Tetragonal Cs2NbCl4I2 from first principles

The starting structure is a calculated one from the Alexandria database (agm004566381).

The geometry is from r2SCAN (our DFT code, 500 eV cutoff) under symmetry constraints. Single-point runs followed with the hybrid HISS+SOC (our DFT code). Values from PBEsol (VASP) and the machine-learned potential PET-MAD-S 1.6 follow a separate relaxation.

Computing times, on virtual CPUs of a shared AMD EPYC server
Method | k-points | One run
r2SCAN (our DFT code) | 6×6×6 | 64 s on 1 CPU
r2SCAN (VASP) | 6×6×6 | not given
PBEsol (VASP) | 6×6×6 | not given
OFR2 (VASP) | 6×6×6 | not given
r2SCAN+SOC (our DFT code) | 6×6×6 | 87 s on 2 CPUs
HISS+SOC (our DFT code) | 6×6×6 | 7.7 min on 16 CPUs
PET-MAD-S 1.6 | n/a | under 1 s on 1 CPU
One run is the wall time to compute the 9-atom cell from scratch, at fixed geometry with those k-points, plus any analysis of its bands, orbitals and charges, which differs between methods.

The formation energy's elemental references include the I2 molecule. HISS+SOC tends to make a metal's bands too wide and its moments too large, so a GGA is often nearer to measurement. HISS is a doubly range-separated hybrid on PBE, with exact exchange only at middle range. The density of states is a broadened average over interpolated bands, and can be 20% or more from the value at the Fermi level itself. A review of the runs doubts the density of states from HISS+SOC (our DFT code), as the average over energy may be far from the value at the Fermi level itself, and can even change the other way.

The crystal is tetragonal, I4/mmm (No. 139), with a = 7.871 Å, c = 10.427 Å. Its sites are Cl 8h (0.217, 0.217, 0); Nb 2a (0, 0, 0); I 4e (0, 0, 0.2703); Cs 4d (0, 1/2, 1/4).

At 0 K, PET-MAD-S 1.6 finds no imaginary vibration in a supercell of 72 atoms.

Property | r2SCAN | HISS+SOC | PBEsol | PET-MAD-S 1.6
Formation energy (eV/atom) | −1.722 | n/a | −1.526 | −1.733
Volume per atom (Å³) | 35.89 | n/a | 33.68 | 35.34
Bulk modulus (GPa) | n/a | n/a | n/a | 12
Density of states at E_F (states/eV per atom) | 1.10 | 0.56 | 1.12 | n/a

It has no band gap in r2SCAN, and the states at the Fermi level are mainly Nb d. It has none in HISS+SOC either. LDA in our DFT code disagrees on the volume per atom, giving 30.86 Å³. The hybrid HSE06 in our DFT code has no result, as its electronic state failed the program's own checks. The hybrid HSE06 in the program VASP has no result, as it failed a test of convergence.